Relaxed structures: BeZnTe2

In BeZnTe2, a fraction x of the Te atoms was replaced by Se. Every composition used one cell of 8 atoms with 4 of these sites, and the atoms and the lattice relaxed.

BeZnTe2 (I-42d), relaxed in LDA (VASP):
{"group": "I-42d", "cell": {"a": 5.799, "c": 11.506}, "sites": [["Be", "4b", 0, 0, 0.5], ["Te", "8d", 0.2238, 0.75, 0.625], ["Zn", "4a", 0, 0, 0]]}

Be2Zn2Te3Se (C2), relaxed in PBEsol (our DFT code):
{"group": "C2", "cell": {"a": 12.667, "b": 5.743, "c": 5.736, "beta": 116.46}, "sites": [["Be", "4c", 0.1191, 0.3621, 0.3843], ["Se", "2b", 0, 0.1535, 0.5], ["Te", "2a", 0, 0.5964, 0], ["Te", "4c", 0.2499, 0.6241, 0.7217], ["Zn", "4c", 0.121, 0.8888, 0.8599]]}

Be2Zn2Te3Se (C2), relaxed in r2SCAN (our DFT code):
{"group": "C2", "cell": {"a": 12.77, "b": 5.791, "c": 5.783, "beta": 116.44}, "sites": [["Be", "4c", 0.1191, 0.3621, 0.3845], ["Se", "2b", 0, 0.153, 0.5], ["Te", "2a", 0, 0.5974, 0], ["Te", "4c", 0.2499, 0.6241, 0.7228], ["Zn", "4c", 0.121, 0.8887, 0.86]]}

BeZnTeSe (Cc), relaxed in PBEsol (our DFT code):
{"group": "Cc", "cell": {"a": 7.956, "b": 7.955, "c": 6.79, "beta": 125.14}, "sites": [["Be", "4a", 0.3874, 0.1104, 0.9998], ["Se", "4a", 0.4858, 0.1097, 0.7498], ["Te", "4a", 0.0153, 0.1393, 0.7502], ["Zn", "4a", 0.3615, 0.3641, 0.5002]]}

BeZnTeSe (Cc), relaxed in r2SCAN (our DFT code):
{"group": "Cc", "cell": {"a": 8.017, "b": 8.017, "c": 6.842, "beta": 125.12}, "sites": [["Be", "4a", 0.3874, 0.1104, 0.9998], ["Se", "4a", 0.4862, 0.1099, 0.7498], ["Te", "4a", 0.0148, 0.1387, 0.7501], ["Zn", "4a", 0.3617, 0.3641, 0.5002]]}

BeZnTeSe (Cc), relaxed in LDA (VASP):
{"group": "Cc", "cell": {"a": 7.889, "b": 7.889, "c": 6.741, "beta": 125.14}, "sites": [["Be", "4a", 0.3876, 0.1101, 0.9998], ["Se", "4a", 0.4861, 0.1101, 0.7498], ["Te", "4a", 0.0149, 0.1389, 0.7502], ["Zn", "4a", 0.3615, 0.364, 0.5002]]}

Be2Zn2TeSe3 (C2), relaxed in PBEsol (our DFT code):
{"group": "C2", "cell": {"a": 12.147, "b": 5.511, "c": 5.52, "beta": 116.48}, "sites": [["Be", "4c", 0.1306, 0.637, 0.8945], ["Se", "2a", 0, 0.8443, 0], ["Se", "4c", 0.2499, 0.3763, 0.2188], ["Te", "2b", 0, 0.4057, 0.5], ["Zn", "4c", 0.1292, 0.1116, 0.3684]]}

Be2Zn2TeSe3 (C2), relaxed in r2SCAN (our DFT code):
{"group": "C2", "cell": {"a": 12.23, "b": 5.55, "c": 5.56, "beta": 116.48}, "sites": [["Be", "4c", 0.1306, 0.637, 0.8943], ["Se", "2a", 0, 0.8451, 0], ["Se", "4c", 0.25, 0.3765, 0.2194], ["Te", "2b", 0, 0.4044, 0.5], ["Zn", "4c", 0.1291, 0.1118, 0.3682]]}

BeZnSe2 (I-42d), relaxed in HSE06 (our DFT code):
{"group": "I-42d", "cell": {"a": 5.447, "c": 10.709}, "sites": [["Be", "4b", 0, 0, 0.5], ["Se", "8d", 0.2161, 0.75, 0.625], ["Zn", "4a", 0, 0, 0]]}

BeZnSe2 (I-42d), relaxed in LDA (VASP):
{"group": "I-42d", "cell": {"a": 5.353, "c": 10.57}, "sites": [["Be", "4b", 0, 0, 0.5], ["Se", "8d", 0.2184, 0.75, 0.625], ["Zn", "4a", 0, 0, 0]]}
